Relaxed structures: ScS

The outermost plane of Sc on both faces of a (110) film of ScS was replaced by In, La or Pb. The film has 10 atoms in its cell. They relaxed, at the in-plane lattice that an earlier step gave it.

A (110) film of ScS, about 9 Å thick, relaxed in PBEsol (GPAW):
10
Lattice="3.638 0 0 0 5.1449 0 0 0 20.2872" pbc="T T F"
S 1.819 2.572 6.405
Sc 1.819 0 6.759
Sc 0 2.572 8.222
S 0 0 8.364
Sc 1.819 0 10.144
S 1.819 2.572 10.144
S 0 0 11.923
Sc 0 2.572 12.065
Sc 1.819 0 13.529
S 1.819 2.572 13.882

A (110) film of ScS, about 9 Å thick, relaxed in LDA (CP2K):
10
Lattice="3.638 0 0 0 5.1449 0 0 0 20.2872" pbc="T T F"
S 1.819 2.572 6.482
Sc 1.819 0 6.811
Sc 0 2.572 8.266
S 0 0 8.388
Sc 1.819 0 10.144
S 1.819 2.572 10.144
S 0 0 11.899
Sc 0 2.572 12.021
Sc 1.819 0 13.476
S 1.819 2.572 13.805

A (110) film of ScS, about 9 Å thick, with In for the outermost Sc, relaxed in PBEsol (GPAW):
10
Lattice="3.638 0 0 0 5.1449 0 0 0 20.4763" pbc="T T F"
In 1.819 0 5.693
S 1.819 2.572 6.664
Sc 0 2.572 8.344
S 0 0 8.399
Sc 1.819 0 10.238
S 1.819 2.572 10.238
S 0 0 12.078
Sc 0 2.572 12.132
S 1.819 2.572 13.812
In 1.819 0 14.783

A (110) film of ScS, about 9 Å thick, with In for the outermost Sc, relaxed in LDA (CP2K):
10
Lattice="3.638 0 0 0 5.1449 0 0 0 20.4763" pbc="T T F"
In 1.819 0 5.801
S 1.819 2.572 6.729
S 0 0 8.425
Sc 0 2.572 8.382
Sc 1.819 0 10.238
S 1.819 2.572 10.238
S 0 0 12.051
Sc 0 2.572 12.094
S 1.819 2.572 13.747
In 1.819 0 14.676

A (110) film of ScS, about 9 Å thick, with La for the outermost Sc, relaxed in PBEsol (GPAW):
10
Lattice="3.638 0 0 0 5.1449 0 0 0 20.4763" pbc="T T F"
La 1.819 0 6.172
S 1.819 2.572 6.653
S 0 0 8.391
Sc 0 2.572 8.461
Sc 1.819 0 10.238
S 1.819 2.572 10.238
Sc 0 2.572 12.015
S 0 0 12.085
S 1.819 2.572 13.823
La 1.819 0 14.305

A (110) film of ScS, about 9 Å thick, with La for the outermost Sc, relaxed in LDA (CP2K):
10
Lattice="3.638 0 0 0 5.1449 0 0 0 20.4763" pbc="T T F"
La 1.819 0 6.2
S 1.819 2.572 6.716
S 0 0 8.425
Sc 0 2.572 8.493
Sc 1.819 0 10.238
S 1.819 2.572 10.238
Sc 0 2.572 11.983
S 0 0 12.051
S 1.819 2.572 13.761
La 1.819 0 14.276

A (110) film of ScS, about 9 Å thick, with Pb for the outermost Sc, relaxed in PBEsol (GPAW):
10
Lattice="3.638 0 0 0 5.1449 0 0 0 20.4763" pbc="T T F"
Pb 1.819 0 5.554
S 1.819 2.572 6.623
S 0 0 8.413
Sc 0 2.572 8.363
Sc 1.819 0 10.238
S 1.819 2.572 10.238
S 0 0 12.064
Sc 0 2.572 12.113
S 1.819 2.572 13.854
Pb 1.819 0 14.922

A (110) film of ScS, about 9 Å thick, with Pb for the outermost Sc, relaxed in LDA (CP2K):
10
Lattice="3.638 0 0 0 5.1449 0 0 0 20.4763" pbc="T T F"
Pb 1.819 0 5.661
S 1.819 2.572 6.685
S 0 0 8.441
Sc 0 2.572 8.401
Sc 1.819 0 10.238
S 1.819 2.572 10.238
S 0 0 12.036
Sc 0 2.572 12.075
S 1.819 2.572 13.791
Pb 1.819 0 14.816
